Relaxed structures from a DFT study of Cu on Ti's site in BaTiO3 (P4mm)

They can include metastable forms and reference structures, such as a clean host or a free molecule. Learned potentials proposed many of the starting structures, and made any amorphous part.

A periodic cell (Ba12CuO36Ti11, charge -3), relaxed in r2SCAN:
60
Lattice="-3.972 -7.944 -4.1134 3.972 -7.944 4.1134 -7.944 3.972 4.1134" pbc="T T T"
Ti -5.923 -5.957 -2.141
O -1.979 -11.959 -1.994
O -3.964 -9.967 -2.011
O -1.983 -8.092 -2.017
O -5.971 -7.936 -2.001
O -7.989 -5.944 -1.983
O -4.106 -5.941 -1.989
Ba -0.057 -4.002 -0.054
Ba -3.967 -11.902 -0.005
O -5.944 -9.914 0.024
Ba -3.938 -7.92 -0.046
Ba -7.976 -3.952 -0.003
Ba -3.922 -4.002 -0.044
O -1.999 -13.893 0.096
O -1.961 -9.945 0.109
O -9.943 -5.994 0.07
O -5.972 -5.933 0.11
O -5.934 -2.003 0.069
O -1.978 -1.968 0.134
O -2.002 -5.972 0.249
Cu -9.914 -2.002 1.885
Ti -5.95 -9.927 2.05
Ti -1.988 -9.931 1.977
Ti -5.96 -5.961 1.973
Ti -1.99 -5.97 2.034
Ti -9.947 -5.946 1.96
Ti -5.988 -1.999 1.951
Ti -2.005 -1.994 2.036
O -2.01 -11.89 2.119
O 1.988 -11.761 2.108
O -3.949 -9.917 2.055
O -0.01 -9.894 2.098
O -5.948 -7.919 2.059
O 1.99 -7.896 2.126
O -7.921 -5.99 2.102
O -0.006 -5.963 2.142
O -5.931 -3.978 2.102
O -1.988 -3.979 2.148
O -7.812 -1.989 2.102
O -3.938 -1.992 2.116
O -5.938 0 2.095
O -1.994 -7.961 2.158
O -3.99 -5.971 2.156
O -5.967 -9.927 3.915
Ba -7.929 -11.894 4.119
Ba -7.92 -7.973 4.117
Ba -4.009 -7.976 4.124
Ba 0.021 -7.957 4.111
Ba -3.969 -3.958 4.102
Ba -7.993 -3.938 4.057
Ba -3.964 -0.009 4.092
O -1.994 -5.982 4.231
O -5.974 -5.923 4.195
O -5.971 -1.987 4.216
Ti -5.961 -5.968 6.082
Ti -1.971 -5.964 6.101
Ti -5.96 -1.983 6.085
O -3.964 -5.921 6.219
O -1.981 -3.984 6.169
O -3.984 -1.982 6.164

A periodic cell (Ba12CuO36Ti11, charge -3), relaxed in r2SCAN:
60
Lattice="-3.972 -7.944 -4.1134 3.972 -7.944 4.1134 -7.944 3.972 4.1134" pbc="T T T"
Ti -5.936 -5.917 -2.146
O -1.986 -11.963 -2.006
O -1.982 -8.103 -2.028
O -7.995 -5.961 -1.991
O -4.119 -5.971 -1.998
Ba -3.956 -7.913 -0.058
Ba -0.054 -3.99 -0.056
Ba 0.008 -15.844 0.008
Ba -3.943 -3.984 -0.046
Ba -7.992 -3.933 0.001
O -2.012 -13.887 0.09
O -1.972 -9.951 0.102
O -5.981 -5.936 0.101
O -5.947 -1.999 0.063
O -1.985 -1.971 0.107
O -2.01 -5.981 0.214
Ti -9.959 -5.943 1.949
Ti -6.001 -1.961 1.945
Ti -5.949 -9.893 2.045
O -3.962 -9.928 2.039
Ti -1.985 -9.905 1.97
O -5.952 -7.939 2.045
Ti -5.967 -5.926 1.963
Ti -1.996 -5.938 2.009
Ti -2.02 -1.955 2.029
Cu -9.929 -1.917 1.998
O -2.02 -11.908 2.112
O 1.976 -11.771 2.094
O -0.024 -9.902 2.094
O -2.005 -7.975 2.134
O 1.98 -7.902 2.114
O -7.919 -6.003 2.093
O -3.99 -5.979 2.141
O -0.012 -5.967 2.117
O -5.936 -3.995 2.09
O -1.993 -3.997 2.119
O -7.824 -2.017 2.093
O -3.948 -2.011 2.095
O 0.007 -2.033 2.08
O -5.947 -0.018 2.089
O -2.016 -0.014 2.094
O -5.976 -9.943 3.892
Ba -7.992 -3.941 4.048
Ba -7.92 -7.96 4.112
Ba -4.016 -7.96 4.116
Ba 0.008 -7.94 4.093
Ba -3.97 -3.957 4.093
Ba -0.011 -3.953 4.092
O -1.983 -1.984 4.097
Ba -3.969 0.002 4.086
O -2 -5.991 4.22
O -5.978 -5.918 4.191
O -5.969 -1.988 4.201
O -5.979 1.947 4.171
Ti -5.955 -5.963 6.087
Ti -1.976 -5.934 6.089
Ti -5.96 -1.98 6.071
O -3.974 -5.927 6.216
O -1.989 -4.004 6.155
O -3.993 -1.985 6.151

A periodic cell (Ba26CuO78Ti25, charge -1, atomic moments summing to 2 μB), relaxed in r2SCAN:
130
Lattice="11.9159 3.972 0 0 11.9159 -4.1134 3.972 0 12.3402" pbc="T T T"
Ti 5.942 9.93 -2.159
Ti 9.919 9.924 -2.153
Ti 1.97 9.951 -2.166
Ti 9.911 13.905 -2.159
O 1.978 7.944 -2.01
O 5.955 7.941 -2.002
O 3.974 9.92 -2.009
O 7.94 9.922 -2.003
O 11.906 9.928 -2.003
O 1.978 11.87 -2.027
O 5.962 11.907 -2.006
O 9.919 11.911 -2.005
O 7.944 13.897 -2.004
O 11.902 13.892 -2.008
Ba 3.947 11.931 -0.05
Ba 0.019 0.029 0
O 1.98 1.986 -0.008
Ba 3.934 3.941 -0.007
Ba 7.933 3.969 -0.024
Ba 3.959 7.943 -0.031
Ba 7.935 7.942 -0.025
Ba 11.937 7.913 -0.004
Ba 7.933 11.917 -0.029
Ba 11.908 11.917 -0.031
O 5.967 1.983 0.1
O 1.978 5.973 0.099
O 5.949 5.958 0.11
O 9.906 5.958 0.099
O 1.98 9.933 0.112
O 5.947 9.934 0.115
O 9.921 9.93 0.114
O 9.924 13.906 0.116
Ti 5.924 1.981 1.948
Ti 1.976 5.933 1.947
Cu 1.974 1.986 2.005
Ti 5.948 5.953 1.953
Ti 9.938 5.957 1.95
Ti 1.977 9.926 1.955
Ti 5.944 9.93 1.958
Ti 9.92 9.928 1.954
Ti 9.92 13.903 1.958
O 4.014 1.985 2.089
O 1.98 4.019 2.089
O 5.961 3.978 2.106
O 9.911 3.968 2.107
O 3.974 5.97 2.105
O 7.935 5.964 2.108
O 11.862 5.961 2.089
O 1.98 7.954 2.108
O 5.953 7.951 2.106
O 9.912 7.955 2.108
O 3.967 9.936 2.108
O 7.935 9.94 2.109
O 11.904 9.944 2.105
O 5.948 11.919 2.112
O 9.919 11.922 2.109
O 11.912 13.907 2.107
Ba 3.95 3.954 4.062
Ba 7.93 3.97 4.082
Ba 11.922 3.986 4.062
Ba 3.962 7.942 4.083
Ba 7.933 7.944 4.083
Ba 11.921 7.928 4.063
Ba 3.97 11.919 4.095
Ba 7.927 11.922 4.094
Ba 11.909 11.914 4.083
O 5.949 1.984 4.235
O 5.946 5.954 4.229
O 9.918 5.957 4.229
O 5.948 9.924 4.228
O 9.925 9.927 4.229
O 13.895 9.928 4.228
O 9.932 13.902 4.224
O 13.898 13.903 4.232
O 1.977 1.985 4.25
Ti 5.943 1.983 6.08
Ti 5.941 5.955 6.072
Ti 9.916 5.955 6.072
Ti 13.89 5.954 6.084
Ti 5.945 9.928 6.078
Ti 9.917 9.93 6.071
Ti 13.89 9.922 6.069
Ti 9.911 13.898 6.074
Ti 13.892 13.905 6.077
O 3.966 1.987 6.228
O 7.938 1.989 6.223
O 5.948 3.971 6.225
O 9.921 3.974 6.224
O 13.895 3.972 6.229
O 3.963 5.954 6.222
O 7.936 5.956 6.222
O 11.906 5.958 6.226
O 5.949 7.939 6.218
O 9.922 7.942 6.224
O 13.895 7.945 6.228
O 3.966 9.93 6.226
O 7.94 9.928 6.222
O 11.912 9.926 6.222
O 5.953 11.904 6.209
O 9.928 11.911 6.222
O 13.897 11.913 6.223
O 11.92 13.901 6.22
Ba 3.971 3.966 8.21
Ba 7.924 3.964 8.21
Ba 11.906 3.969 8.201
Ba 3.962 7.944 8.203
Ba 7.931 7.943 8.202
Ba 11.904 7.942 8.202
Ba 7.906 11.944 8.222
Ba 11.906 11.915 8.2
O 5.948 5.963 8.337
O 9.919 5.955 8.344
O 13.888 5.958 8.342
O 5.951 9.916 8.323
O 9.924 9.928 8.34
O 13.894 9.925 8.343
O 13.894 13.902 8.338
O 5.951 1.985 8.359
Ti 5.936 1.982 10.244
Ti 5.944 5.961 10.187
Ti 9.911 5.951 10.19
Ti 13.884 5.957 10.194
O 3.959 1.985 10.32
O 7.962 1.984 10.32
O 5.953 3.987 10.322
O 9.927 3.973 10.338
O 13.899 3.974 10.34
O 7.94 5.957 10.337
O 11.909 5.955 10.333
O 13.896 7.941 10.34

A periodic cell (Ba26CuO78Ti25, charge -2, atomic moments summing to 1 μB), relaxed in r2SCAN:
130
Lattice="11.9159 3.972 0 0 11.9159 -4.1134 3.972 0 12.3402" pbc="T T T"
Ti 5.939 9.936 -2.154
Ti 9.921 9.928 -2.151
Ti 1.976 9.971 -2.168
Ti 9.915 13.909 -2.157
O 1.982 7.935 -2.014
O 5.954 7.941 -2.004
O 3.979 9.918 -2.009
O 7.941 9.925 -2.003
O 11.907 9.928 -2.008
O 1.981 11.857 -2.031
O 5.964 11.906 -2.004
O 9.923 11.911 -2.002
O 7.96 13.899 -2.003
O 11.91 13.891 -2.013
O 1.984 1.984 -0.226
Ba 3.933 3.938 -0.014
Ba 7.932 3.968 -0.02
Ba 3.957 7.943 -0.031
Ba 7.935 7.941 -0.026
Ba 11.941 7.916 -0.014
Ba 3.947 11.947 -0.036
Ba 7.927 11.928 -0.025
Ba 11.916 11.917 -0.034
O 5.961 1.984 0.102
O 1.978 5.967 0.092
O 5.943 5.955 0.103
O 9.914 5.959 0.087
O 1.983 9.936 0.114
O 5.948 9.929 0.101
O 9.926 9.929 0.106
O 9.94 13.909 0.103
Ti 1.982 5.917 1.948
Ti 9.959 5.956 1.948
Ti 5.943 9.931 1.949
Ti 9.926 9.927 1.947
Ti 9.925 13.904 1.949
Cu 1.979 1.988 2.048
Ti 5.908 1.987 1.968
Ti 5.951 5.955 1.951
Ti 1.978 9.926 1.96
O 4.023 1.986 2.087
O 1.978 4.035 2.086
O 5.961 3.982 2.105
O 9.915 3.969 2.104
O 3.972 5.973 2.105
O 7.922 5.964 2.102
O 11.848 5.961 2.081
O 5.952 7.949 2.096
O 1.981 7.966 2.111
O 9.912 7.956 2.103
O 3.971 9.933 2.104
O 7.94 9.934 2.099
O 11.903 9.944 2.103
O 5.953 11.902 2.097
O 9.928 11.921 2.101
O 11.916 13.907 2.103
Ba 3.949 3.942 4.076
Ba 7.927 3.967 4.085
Ba 11.931 3.994 4.067
Ba 3.957 7.938 4.08
Ba 7.937 7.939 4.074
Ba 11.928 7.92 4.069
Ba 3.973 11.919 4.094
Ba 7.929 11.924 4.079
Ba 11.916 11.912 4.081
O 5.952 1.987 4.246
O 5.943 5.962 4.217
O 9.921 5.96 4.228
O 5.951 9.906 4.206
O 9.93 9.925 4.224
O 13.891 9.927 4.233
O 9.953 13.898 4.211
O 13.897 13.898 4.237
O 1.966 1.99 4.347
Ti 5.942 5.957 6.065
Ti 9.92 5.955 6.073
Ti 13.89 5.954 6.133
Ti 5.947 9.928 6.059
Ti 9.918 9.93 6.067
Ti 13.891 9.922 6.077
O 5.955 11.884 6.147
Ti 9.91 13.898 6.064
Ti 13.893 13.905 6.08
O 3.965 1.989 6.245
Ti 5.942 1.985 6.151
O 7.963 1.989 6.206
O 5.952 3.991 6.21
O 9.926 3.976 6.219
O 3.963 5.962 6.22
O 7.935 5.963 6.217
O 5.951 7.94 6.209
O 9.92 7.947 6.222
O 3.971 9.929 6.221
O 7.943 9.929 6.213
O 11.909 9.932 6.223
O 9.93 11.912 6.219
O 13.896 11.917 6.231
O 11.925 13.901 6.221
O 13.891 3.964 6.258
O 11.884 5.962 6.254
O 13.888 7.965 6.258
O 5.964 1.984 8.229
Ba 3.976 3.967 8.209
Ba 7.925 3.96 8.198
Ba 11.901 3.964 8.208
Ba 3.963 7.953 8.201
Ba 7.933 7.952 8.197
Ba 11.895 7.951 8.211
Ba 7.905 11.947 8.215
Ba 11.902 11.924 8.206
O 5.949 5.98 8.319
O 9.912 5.958 8.345
O 13.864 5.961 8.347
O 5.954 9.923 8.312
O 9.923 9.934 8.34
O 13.891 9.935 8.346
O 13.901 13.905 8.335
Ti 5.946 5.964 10.174
Ti 9.907 5.952 10.19
Ti 13.886 5.956 10.195
O 3.94 1.985 10.267
Ti 5.937 1.981 10.276
O 7.979 1.981 10.266
O 5.953 4 10.264
O 9.927 3.971 10.336
O 13.896 3.973 10.343
O 7.938 5.957 10.334
O 11.899 5.957 10.336
O 13.893 7.944 10.342
Ba 3.996 0.028 12.331

A periodic cell (Ba26CuO78Ti25, charge -3), relaxed in r2SCAN:
130
Lattice="11.9159 3.972 0 0 11.9159 -4.1134 3.972 0 12.3402" pbc="T T T"
O 5.982 13.896 -4.038
Ti 5.938 9.944 -2.156
Ti 1.971 9.97 -2.173
Ti 9.91 13.92 -2.158
Ti 9.923 9.936 -2.148
O 1.989 7.894 -2.012
O 5.961 7.929 -2.004
O 3.996 9.896 -2.019
O 7.951 9.91 -2.003
O 11.909 9.908 -2.006
O 1.992 11.775 -2.017
O 5.986 11.887 -2.016
O 9.93 11.898 -2.005
O 7.993 13.886 -1.999
O 11.909 13.87 -2.017
O 1.988 1.973 -0.211
Ba 3.944 11.96 -0.054
Ba 0.039 0.036 0
Ba 3.933 3.932 -0.002
Ba 7.936 3.97 -0.026
Ba 3.964 7.943 -0.032
Ba 7.937 7.948 -0.027
Ba 11.959 7.907 -0.004
Ba 7.928 11.931 -0.022
Ba 11.92 11.916 -0.036
O 1.982 5.974 0.075
O 5.943 5.956 0.096
O 9.9 5.961 0.071
O 1.989 9.926 0.108
O 5.949 9.936 0.099
O 9.931 9.933 0.103
O 9.952 13.915 0.106
Ti 2 5.924 1.945
Ti 9.956 5.962 1.945
Ti 9.938 9.927 1.947
Cu 1.983 1.994 1.953
Ti 5.92 1.991 1.959
Ti 5.97 5.956 1.952
Ti 1.983 9.92 1.955
Ti 5.949 9.935 1.953
Ti 9.931 13.905 1.953
O 4.112 1.976 2.105
O 5.977 3.988 2.092
O 9.904 3.963 2.095
O 1.981 4.115 2.108
O 3.979 5.995 2.101
O 7.892 5.978 2.115
O 11.764 5.967 2.105
O 1.983 8.005 2.122
O 5.955 7.965 2.093
O 9.896 7.976 2.096
O 3.978 9.952 2.103
O 7.938 9.954 2.1
O 11.89 9.966 2.098
O 5.955 11.912 2.094
O 9.924 11.936 2.1
O 11.917 13.924 2.102
Ba 11.952 4.008 4.045
Ba 11.947 7.91 4.047
Ba 3.948 3.928 4.057
Ba 7.926 3.965 4.09
Ba 3.969 7.947 4.083
Ba 7.934 7.947 4.08
Ba 3.986 11.927 4.098
Ba 7.928 11.931 4.084
Ba 11.916 11.921 4.081
O 5.973 1.986 4.243
O 5.938 5.957 4.217
O 9.908 5.961 4.229
O 5.955 9.91 4.214
O 9.935 9.928 4.224
O 13.895 9.945 4.236
O 9.957 13.903 4.221
O 13.908 13.908 4.242
O 1.972 1.993 4.346
Ti 13.9 5.947 6.129
Ti 5.947 5.96 6.07
Ti 9.929 5.953 6.07
Ti 5.951 9.944 6.079
Ti 9.926 9.927 6.069
Ti 13.899 9.917 6.075
Ti 9.92 13.901 6.081
Ti 13.898 13.907 6.088
O 3.971 1.993 6.238
Ti 5.946 1.985 6.15
O 7.97 1.998 6.21
O 5.954 3.989 6.207
O 9.929 3.983 6.219
O 3.965 5.959 6.222
O 7.934 5.962 6.22
O 11.884 5.966 6.245
O 5.955 7.933 6.206
O 9.925 7.949 6.223
O 3.976 9.93 6.223
O 7.951 9.929 6.216
O 11.913 9.932 6.222
O 5.96 11.882 6.156
O 9.931 11.91 6.221
O 13.903 11.919 6.234
O 11.931 13.901 6.218
O 13.898 3.977 6.255
O 13.894 7.968 6.254
O 5.968 1.982 8.217
Ba 3.987 3.963 8.212
Ba 7.928 3.961 8.203
Ba 11.913 3.972 8.207
Ba 3.972 7.95 8.201
Ba 7.933 7.946 8.197
Ba 11.907 7.944 8.21
Ba 11.909 11.919 8.201
Ba 7.903 11.952 8.223
O 5.951 5.968 8.32
O 9.914 5.955 8.342
O 5.96 9.907 8.287
O 9.929 9.928 8.333
O 13.898 9.93 8.345
O 13.909 13.904 8.328
O 13.873 5.963 8.357
Ti 5.951 5.979 10.188
Ti 9.92 5.959 10.194
Ti 13.904 5.963 10.213
O 3.944 1.978 10.276
Ti 5.956 2.004 10.282
O 7.978 1.976 10.273
O 5.96 3.976 10.27
O 9.929 3.964 10.339
O 7.945 5.938 10.334
O 11.898 5.948 10.334
O 13.901 7.937 10.347
O 13.905 3.97 10.351

A periodic cell (Ba12CuO36Ti11, charge -2, atomic moments summing to 1 μB), relaxed in r2SCAN:
60
Lattice="-3.972 -7.944 -4.1134 3.972 -7.944 4.1134 -7.944 3.972 4.1134" pbc="T T T"
Cu -1.993 -5.958 -2.06
Ti -5.92 -5.947 -2.138
O -1.971 -11.932 -1.997
O -3.951 -9.945 -2.007
O -1.978 -8.011 -2.026
O -5.956 -7.94 -2
O -7.945 -5.957 -2
O -4.02 -5.954 -2.014
O -1.98 -3.908 -2.01
O -5.946 -9.916 0.023
Ba -3.962 -7.927 -0.033
Ba -3.945 -3.976 -0.021
Ba -0.033 -3.978 -0.021
Ba -7.985 -3.939 -0.014
O -1.983 -13.898 0.111
O -1.951 -9.933 0.098
O -9.926 -5.969 0.093
O -5.955 -5.923 0.105
O -5.951 -2.003 0.085
O -1.974 -1.984 0.135
O -1.987 -5.967 0.246
Ti -5.989 -9.912 2.044
O -3.926 -9.925 2.04
Ti -2.007 -9.927 1.965
O -5.948 -7.914 2.049
Ti -2.01 -5.968 2.038
Ti -9.956 -5.927 1.963
Ti -5.98 -5.949 1.961
Ti -6.012 -1.985 1.951
Ti -2.015 -1.989 2.035
O -1.981 -11.906 2.116
O 0.015 -9.917 2.112
O 2 -7.922 2.124
O -7.919 -5.967 2.103
O -3.978 -5.966 2.149
O 0.014 -5.965 2.144
O -5.946 -3.972 2.109
O -1.983 -3.979 2.148
O -7.898 -1.99 2.082
O -3.963 -1.993 2.106
O -5.95 -0.019 2.11
O -1.981 -7.965 2.151
O -5.952 -9.932 3.897
Ba -7.926 -11.89 4.116
Ba -7.919 -7.974 4.112
Ba -4.021 -7.98 4.121
Ba 0.011 -7.96 4.114
Ba -7.97 -3.956 4.084
Ba -3.983 -3.961 4.105
Ba -0.006 -3.965 4.104
Ba -3.979 0.003 4.085
O -1.989 -5.996 4.23
O -5.967 -5.947 4.222
O -5.986 -1.986 4.212
Ti -5.977 -5.987 6.09
Ti -1.989 -5.952 6.086
Ti -5.986 -1.982 6.076
O -3.955 -5.951 6.228
O -1.979 -4.005 6.164
O -3.983 -1.983 6.154

A periodic cell (Ba12CuO36Ti11, charge -1, net moment 2 μB), relaxed in HSE06:
60
Lattice="-3.972 -7.944 -4.1134 3.972 -7.944 4.1134 -7.944 3.972 4.1134" pbc="T T T"
Ti -5.954 -5.958 -2.174
O -1.973 -11.927 -1.994
O -3.957 -9.945 -2
O -5.957 -7.95 -1.992
O -1.982 -7.999 -2.018
O -7.931 -5.954 -1.998
O -4.014 -5.96 -2.017
O -1.978 -3.919 -2.019
Ba -3.974 -7.939 -0.057
Ba -3.966 -3.988 -0.062
Ba -7.987 -3.949 -0.021
O -1.995 -13.9 0.134
O -1.975 -9.928 0.137
O -9.93 -5.975 0.128
O -5.954 -5.95 0.138
O -5.937 -1.988 0.125
O -1.98 -1.986 0.145
O -5.948 -9.925 0.155
O -1.986 -5.957 0.161
Ti -2.019 -9.937 1.942
Ti -5.992 -5.97 1.942
Ti -9.963 -5.947 1.937
Ti -5.998 -2.006 1.931
Ti -2.018 -1.992 1.946
Ti -5.996 -9.939 1.983
Ti -2.028 -5.972 1.959
Cu -9.943 -1.988 1.992
O -5.94 -11.916 2.101
O -1.981 -11.9 2.116
O -7.925 -9.927 2.094
O -3.931 -9.921 2.101
O 0.025 -9.914 2.109
O -5.941 -7.924 2.105
O -1.974 -7.934 2.122
O 2.003 -7.93 2.119
O -7.916 -5.966 2.109
O -3.953 -5.958 2.119
O 0.022 -5.957 2.111
O -5.939 -3.965 2.114
O -1.978 -3.968 2.126
O -7.887 -1.986 2.089
O -3.946 -1.989 2.117
O -5.938 0.008 2.109
Ba -7.923 -11.884 4.096
O -5.952 -9.931 4.128
Ba -7.924 -7.978 4.096
Ba -4.015 -7.977 4.101
Ba -0.001 -7.945 4.077
Ba -7.972 -3.963 4.054
Ba -3.979 -3.968 4.084
Ba -0.011 -3.969 4.08
Ba -7.971 -0.009 4.051
Ba -3.979 -0.003 4.073
O -1.979 -5.961 4.243
O -5.955 -5.937 4.239
O -5.963 -1.983 4.246
Ti -5.987 -5.969 6.046
Ti -2.005 -5.974 6.054
Ti -5.996 -1.984 6.053
O -3.939 -5.948 6.222

A periodic cell (Ba12CuO36Ti11, charge -2, net moment 1 μB), relaxed in HSE06:
60
Lattice="-3.972 -7.944 -4.1134 3.972 -7.944 4.1134 -7.944 3.972 4.1134" pbc="T T T"
Ti -5.919 -5.955 -2.17
O -1.969 -11.939 -1.991
O -3.94 -9.95 -2.006
O -1.979 -8.027 -2.025
O -5.958 -7.93 -1.999
O -4.036 -5.952 -2.015
O -7.943 -5.95 -1.995
O -1.976 -3.89 -2.007
Ba -3.982 -7.95 -0.055
O -5.942 -9.915 0.019
Ba -7.99 -3.952 -0.04
Ba -3.95 -3.975 -0.042
Ba -0.036 -3.966 -0.038
O -1.983 -13.89 0.13
O -1.942 -9.928 0.129
O -9.923 -5.975 0.116
O -5.952 -5.92 0.13
O -5.949 -1.997 0.122
O -1.974 -1.988 0.171
O -1.985 -5.97 0.255
Ti -2.016 -9.93 1.942
Ti -5.983 -5.966 1.937
Ti -9.957 -5.922 1.936
Ti -6.024 -2.002 1.937
O -3.914 -9.921 2.041
O -5.94 -7.9 2.047
Ti -2.019 -5.97 2.015
Cu -9.939 -1.988 2.041
Ti -2.025 -1.996 2.042
O -1.979 -11.894 2.117
Ti -6.006 -9.945 2.055
O 0.028 -9.911 2.122
O 2.004 -7.916 2.134
O -7.911 -5.966 2.107
O 0.018 -5.963 2.145
O -5.942 -3.962 2.119
O -7.884 -1.988 2.082
O -3.955 -1.991 2.113
O -5.943 -0.004 2.112
O -1.979 -7.96 2.154
O -3.972 -5.962 2.151
O -1.985 -3.98 2.151
O -5.945 -9.924 3.872
Ba -7.938 -11.9 4.094
Ba -7.921 -7.975 4.082
Ba -4.028 -7.977 4.098
Ba 0.02 -7.959 4.099
Ba -7.966 -3.963 4.063
Ba -3.985 -3.956 4.103
Ba -0.013 -3.957 4.087
Ba -3.973 -0.013 4.077
O -1.986 -5.994 4.244
O -5.995 -1.985 4.243
O -5.964 -5.94 4.251
Ti -5.989 -5.991 6.071
Ti -1.997 -5.976 6.057
Ti -5.998 -1.981 6.058
O -3.933 -5.946 6.233
O -1.97 -3.992 6.156
O -3.972 -1.982 6.151

A periodic cell (Ba12CuO36Ti11, charge -3), relaxed in HSE06:
60
Lattice="-3.972 -7.944 -4.1134 3.972 -7.944 4.1134 -7.944 3.972 4.1134" pbc="T T T"
Ti -5.93 -5.958 -2.159
O -1.978 -11.967 -1.975
O -3.963 -9.978 -2.003
O -1.981 -8.138 -2
O -5.983 -7.939 -1.99
O -7.997 -5.94 -1.971
O -4.148 -5.942 -1.978
Ba -3.954 -7.932 -0.067
Ba -3.929 -3.995 -0.071
Ba -7.99 -3.94 -0.016
O -2.011 -13.891 0.123
O -1.954 -9.951 0.138
O -5.94 -9.915 0.051
O -9.943 -6.004 0.096
O -5.978 -5.927 0.134
O -5.922 -2 0.094
O -1.976 -1.964 0.171
O -1.998 -5.971 0.265
Ti -9.956 -5.956 1.937
Ti -5.966 -5.96 1.949
Cu -9.926 -2.001 1.877
Ti -5.987 -2.001 1.929
Ti -5.957 -9.928 2.045
Ti -1.988 -9.934 1.955
Ti -1.996 -5.973 2.013
Ti -2.014 -1.996 2.021
O -2.018 -11.884 2.129
O 1.99 -11.72 2.125
O -3.939 -9.914 2.053
O -0.009 -9.883 2.107
O -5.938 -7.912 2.057
O 1.994 -7.888 2.148
O -7.911 -6 2.109
O -0.007 -5.964 2.14
O -5.919 -3.981 2.104
O -7.771 -1.991 2.108
O -3.928 -1.996 2.13
O -5.928 0.005 2.099
O -1.998 -7.958 2.157
O -3.986 -5.972 2.156
O -1.993 -3.979 2.151
O -5.955 -9.925 3.889
Ba -7.984 -3.947 4.027
Ba -7.996 -0.021 4.036
Ba -7.922 -11.885 4.102
Ba -7.908 -7.982 4.097
Ba -4.019 -7.981 4.107
Ba 0.018 -7.955 4.091
Ba -3.966 -3.956 4.098
Ba -0.007 -3.957 4.092
Ba -3.964 -0.017 4.088
O -5.969 -5.911 4.22
O -5.971 -1.987 4.246
O -1.992 -5.986 4.251
Ti -5.962 -5.96 6.058
Ti -1.973 -5.968 6.075
Ti -5.965 -1.983 6.067
O -3.956 -5.911 6.23
O -1.975 -3.986 6.168
O -3.984 -1.981 6.166

A periodic cell (Ba12CuO36Ti11, charge -2, net moment 1 μB), relaxed in DD-RSH-CAM:
60
Lattice="-3.972 -7.944 -4.1134 3.972 -7.944 4.1134 -7.944 3.972 4.1134" pbc="T T T"
Ti -5.927 -5.955 -2.169
O -1.967 -11.947 -1.99
O -3.936 -9.952 -2.003
O -1.978 -8.047 -2.026
O -5.959 -7.93 -1.998
O -7.955 -5.95 -1.995
O -4.057 -5.953 -2.016
O -5.942 -9.915 0.025
Ba -3.982 -7.947 -0.048
Ba -7.987 -3.955 -0.047
Ba -3.954 -3.977 -0.041
Ba -0.037 -3.968 -0.039
O -1.983 -13.894 0.138
O -1.946 -9.929 0.142
O -9.928 -5.977 0.125
O -5.955 -5.925 0.14
O -5.945 -1.998 0.128
O -1.985 -5.967 0.25
O -1.973 -1.987 0.186
Ti -2.016 -9.93 1.943
Ti -5.984 -5.967 1.935
Ti -9.958 -5.93 1.937
Ti -6.015 -2.002 1.933
Ti -6.005 -9.945 2.039
O -3.91 -9.923 2.046
Ti -2.02 -5.971 2.006
Cu -9.941 -1.989 2.027
Ti -2.024 -1.996 2.037
O -1.981 -11.892 2.117
O 1.998 -11.815 2.103
O 0.031 -9.908 2.121
O -1.975 -7.957 2.149
O -5.947 -7.901 2.052
O 2.007 -7.909 2.133
O -7.907 -5.967 2.108
O -3.969 -5.961 2.148
O 0.019 -5.961 2.144
O -5.943 -3.963 2.118
O -1.981 -3.982 2.149
O -7.864 -1.989 2.081
O -3.945 -1.99 2.119
O -5.945 -0.001 2.11
O -5.951 -9.926 3.867
Ba -7.929 -7.97 4.084
Ba -4.021 -7.977 4.086
Ba 0.016 -7.959 4.097
Ba -7.97 -3.961 4.066
Ba -3.981 -3.959 4.093
Ba -0.01 -3.957 4.09
Ba -3.973 -0.007 4.072
O -1.985 -5.987 4.246
O -5.963 -5.938 4.256
O -5.985 -1.985 4.254
Ti -5.99 -5.983 6.065
Ti -1.996 -5.975 6.051
Ti -6.001 -1.981 6.058
O -3.931 -5.944 6.228
O -1.978 -3.988 6.157
O -3.966 -1.983 6.155
Ba -3.97 -3.962 8.207

A periodic cell (Ba12CuO36Ti11, charge -3), relaxed in DD-RSH-CAM:
60
Lattice="-3.972 -7.944 -4.1134 3.972 -7.944 4.1134 -7.944 3.972 4.1134" pbc="T T T"
Ti -5.952 -5.957 -2.157
O -1.972 -11.975 -1.967
O -3.959 -9.983 -2.003
O -1.978 -8.173 -2.004
O -5.988 -7.94 -1.992
O -8.008 -5.939 -1.971
O -4.183 -5.944 -1.985
Ba -3.957 -7.932 -0.076
Ba -3.93 -4 -0.081
O -5.939 -9.914 0.048
Ba -7.996 -3.942 -0.015
O -2.015 -13.892 0.134
O -9.944 -6.012 0.1
O -5.98 -5.93 0.145
O -5.915 -2.001 0.098
O -1.957 -9.952 0.151
O -1.976 -1.963 0.187
O -1.997 -5.97 0.281
Ti -9.958 -5.977 1.929
Ti -5.968 -5.96 1.947
Cu -9.933 -1.999 1.898
Ti -5.965 -2.003 1.922
Ti -5.959 -9.928 2.033
Ti -1.989 -9.933 1.955
Ti -1.999 -5.975 2.023
Ti -2.009 -1.997 2.021
O -2.022 -11.88 2.127
O 1.993 -11.686 2.122
O -3.936 -9.914 2.055
O -0.007 -9.878 2.107
O -5.939 -7.911 2.058
O -7.907 -6.003 2.111
O -0.005 -5.964 2.142
O -5.916 -3.983 2.101
O -1.995 -3.98 2.148
O -7.736 -1.993 2.099
O -3.919 -1.996 2.13
O -5.926 0.007 2.096
O -2 -7.957 2.155
O 1.999 -7.881 2.155
O -3.985 -5.973 2.153
O -5.952 -9.924 3.854
Ba -7.986 -3.942 4.021
Ba -7.995 -0.026 4.03
Ba -7.915 -11.885 4.107
Ba -7.903 -7.981 4.102
Ba -4.021 -7.981 4.107
Ba 0.012 -7.95 4.087
Ba -3.961 -3.955 4.095
Ba -0.014 -3.958 4.09
Ba -3.962 -0.016 4.087
O -5.967 -5.903 4.223
O -1.993 -5.981 4.256
O -5.963 -1.987 4.259
Ti -5.966 -5.938 6.048
Ti -1.979 -5.968 6.071
Ti -5.97 -1.982 6.066
O -3.954 -5.908 6.228
O -1.977 -3.986 6.168
O -3.983 -1.98 6.169
